Computed properties of YNiGa3 (Cmmm)

YNiGa3 was derived from YNiSi3 (Cmmm) by replacing Si by Ga.

Method
We optimised the atoms and lattice with plane-wave PBEsol in VASP, keeping the symmetry. For comparison we relaxed it with the machine-learned potential PET-OMat-S and LAK (VASP).

Computing times, on virtual CPUs of a shared server
Method | k-points | One run
PBEsol (VASP) | 7×8×7 | 2.3 min on 8 CPUs
LAK (VASP) | 7×8×7 | 9.8 min on 16 CPUs
PET-OMat-S | n/a | under 1 s on 1 CPU
One run is the wall time to compute the 10-atom cell from scratch, at fixed geometry with those k-points, plus any analysis of its bands, orbitals and charges, which differs between methods.

The density of states is a broadened average over interpolated bands, and can be 20% or more from the value at the Fermi level itself. In a related crystal, the density of states at E_F still moved on a denser k-mesh. The properties listed below are for a state with no moment on Ni.

Structure
data_YNiGa3
_symmetry_space_group_name_H-M 'Cmmm'
_symmetry_Int_Tables_number 65
_cell_length_a 4.069
_cell_length_b 23.112
_cell_length_c 3.734
_cell_angle_alpha 90
_cell_angle_beta 90
_cell_angle_gamma 90
loop_
_atom_site_label
_atom_site_fract_x
_atom_site_fract_y
_atom_site_fract_z
Ga1 0 0.4449 0
Ga2 0 0.22 0
Ga3 0 0.0541 0.5
Ni1 0 0.1177 0
Y1 0 0.3348 0.5

Properties
Property | Method and value
Formation energy (eV/atom) | PBEsol gives −0.536, PET-OMat-S gives −0.506
Volume per atom (Å³) | PBEsol gives 17.56, PET-OMat-S gives 18.40, LAK gives 18.77
Density of states at E_F (states/eV per atom) | PBEsol gives 0.54, LAK gives 0.54

It has no band gap in PBEsol, and the states at the Fermi level are mainly Ni d, Ga p and Y d.

Stability
At 0 K, PET-OMat-S finds it unstable against strain.